Relaxed structures: TaWGeSi3

In TaWGeSi3, one Si atom in 18 (next to 5 Si, 2 Ta and 3 W) was replaced by Zn, Sn or Sb. All runs used one cell of 36 atoms, in which the atoms and the lattice relaxed.

TaWGeSi3 (Amm2), relaxed in PBEsol (VASP):
{"group": "Amm2", "cell": {"a": 4.609, "b": 4.61, "c": 8.049}, "sites": [["Ge", "2b", 0.5, 0, 0.1676], ["Si", "2a", 0, 0, 0.3368], ["Si", "2a", 0, 0, 0.6649], ["Si", "2b", 0.5, 0, 0.8338], ["Ta", "2b", 0.5, 0, 0.5004], ["W", "2a", 0, 0, 0.9966]]}

TaWGeSi3 (Amm2), relaxed in SCAN (VASP):
{"group": "Amm2", "cell": {"a": 4.603, "b": 4.607, "c": 8.024}, "sites": [["Ge", "2b", 0.5, 0, 0.1666], ["Si", "2a", 0, 0, 0.3371], ["Si", "2a", 0, 0, 0.6646], ["Si", "2b", 0.5, 0, 0.8349], ["Ta", "2b", 0.5, 0, 0.5005], ["W", "2a", 0, 0, 0.9964]]}

Zn substituting for Si (next to 5 Si, 2 Ta and 3 W) in TaWGeSi3 (Amm2), 1 in 18, relaxed in PBEsol (VASP):
{"group": "Imm2", "cell": {"a": 9.212, "b": 13.818, "c": 8.098}, "sites": [["Ge", "4c", 0.2496, 0, 0.1681], ["Ge", "8e", 0.2469, 0.1649, 0.6674], ["Si", "2a", 0, 0, 0.3443], ["Si", "2b", 0, 0.5, 0.1659], ["Si", "2b", 0, 0.5, 0.8349], ["Si", "4c", 0.2471, 0, 0.8337], ["Si", "4d", 0, 0.1648, 0.8368], ["Si", "4d", 0, 0.167, 0.1657], ["Si", "4d", 0, 0.3332, 0.6655], ["Si", "4d", 0, 0.334, 0.3346], ["Si", "8e", 0.2499, 0.1669, 0.3327], ["Ta", "4c", 0.2451, 0.5, 0.9974], ["Ta", "8e", 0.2496, 0.3328, 0.5004], ["W", "2a", 0, 0, 0.004], ["W", "2b", 0, 0.5, 0.4965], ["W", "4d", 0, 0.1711, 0.4927], ["W", "4d", 0, 0.3336, 0.9966], ["Zn", "2a", 0, 0, 0.67]]}

Sn substituting for Si (next to 5 Si, 2 Ta and 3 W) in TaWGeSi3 (Amm2), 1 in 18, relaxed in PBEsol (VASP):
{"group": "Imm2", "cell": {"a": 9.27, "b": 13.898, "c": 8.106}, "sites": [["Ge", "4c", 0.2499, 0.5, 0.3324], ["Ge", "8e", 0.249, 0.1664, "1/3"], ["Si", "2a", 0, 0, 0.6671], ["Si", "2b", 0, 0.5, 0.1658], ["Si", "2b", 0, 0.5, 0.8357], ["Si", "4c", 0.2417, 0.5, 0.6619], ["Si", "4d", 0, 0.1675, 0.8347], ["Si", "4d", 0, 0.1718, 0.1566], ["Si", "4d", 0, 0.3339, 0.3359], ["Si", "4d", 0, 0.3341, 0.6648], ["Si", "8e", 0.2499, 0.3332, 0.167], ["Sn", "2a", 0, 0, 0.3297], ["Ta", "4c", 0.2437, 0.5, 0.0037], ["Ta", "8e", 0.2497, 0.3332, 0.5], ["W", "2a", 0, 0, 0.9936], ["W", "2b", 0, 0.5, 0.5022], ["W", "4d", 0, 0.1715, 0.509], ["W", "4d", 0, 0.3345, 0.0032]]}

Sb substituting for Si (next to 5 Si, 2 Ta and 3 W) in TaWGeSi3 (Amm2), 1 in 18, relaxed in PBEsol (VASP):
{"group": "Imm2", "cell": {"a": 9.274, "b": 13.906, "c": 8.095}, "sites": [["Ge", "4c", 0.2496, 0.5, 0.3324], ["Ge", "8e", 0.2495, 0.3328, 0.8334], ["Sb", "2a", 0, 0, 0.3311], ["Si", "2a", 0, 0, 0.6714], ["Si", "2b", 0, 0.5, 0.1655], ["Si", "2b", 0, 0.5, 0.8364], ["Si", "4c", 0.2394, 0.5, 0.6613], ["Si", "4d", 0, 0.1676, 0.835], ["Si", "4d", 0, 0.1731, 0.1563], ["Si", "4d", 0, 0.3341, 0.6641], ["Si", "4d", 0, 0.3341, 0.3361], ["Si", "8e", 0.2498, 0.3333, 0.1667], ["Ta", "4c", 0.2457, 0.5, 0.0024], ["Ta", "8e", 0.2499, 0.3334, 0.5001], ["W", "2a", 0, 0, 0.9956], ["W", "2b", 0, 0.5, 0.5018], ["W", "4d", 0, 0.1704, 0.5077], ["W", "4d", 0, 0.3349, 0.0034]]}

Sb substituting for Si (next to 5 Si, 2 Ta and 3 W) in TaWGeSi3 (Amm2), 1 in 18, relaxed in SCAN (VASP):
{"group": "Imm2", "cell": {"a": 9.259, "b": 13.898, "c": 8.07}, "sites": [["Ge", "4c", 0.2497, 0.5, 0.6668], ["Ge", "8e", 0.2494, 0.3328, 0.1655], ["Sb", "2a", 0, 0, 0.6686], ["Si", "2a", 0, 0, 0.3295], ["Si", "2b", 0, 0.5, 0.1629], ["Si", "2b", 0, 0.5, 0.835], ["Si", "4c", 0.239, 0.5, 0.3397], ["Si", "4d", 0, 0.1675, 0.1651], ["Si", "4d", 0, 0.1734, 0.8435], ["Si", "4d", 0, 0.334, 0.3363], ["Si", "4d", 0, 0.3341, 0.6633], ["Si", "8e", 0.2497, 0.3332, 0.8344], ["Ta", "4c", 0.2458, 0.5, 0.9976], ["Ta", "8e", 0.2498, 0.1665, 0], ["W", "2a", 0, 0, 0.0047], ["W", "2b", 0, 0.5, 0.4983], ["W", "4d", 0, 0.1705, 0.4921], ["W", "4d", 0, 0.3348, 0.9964]]}
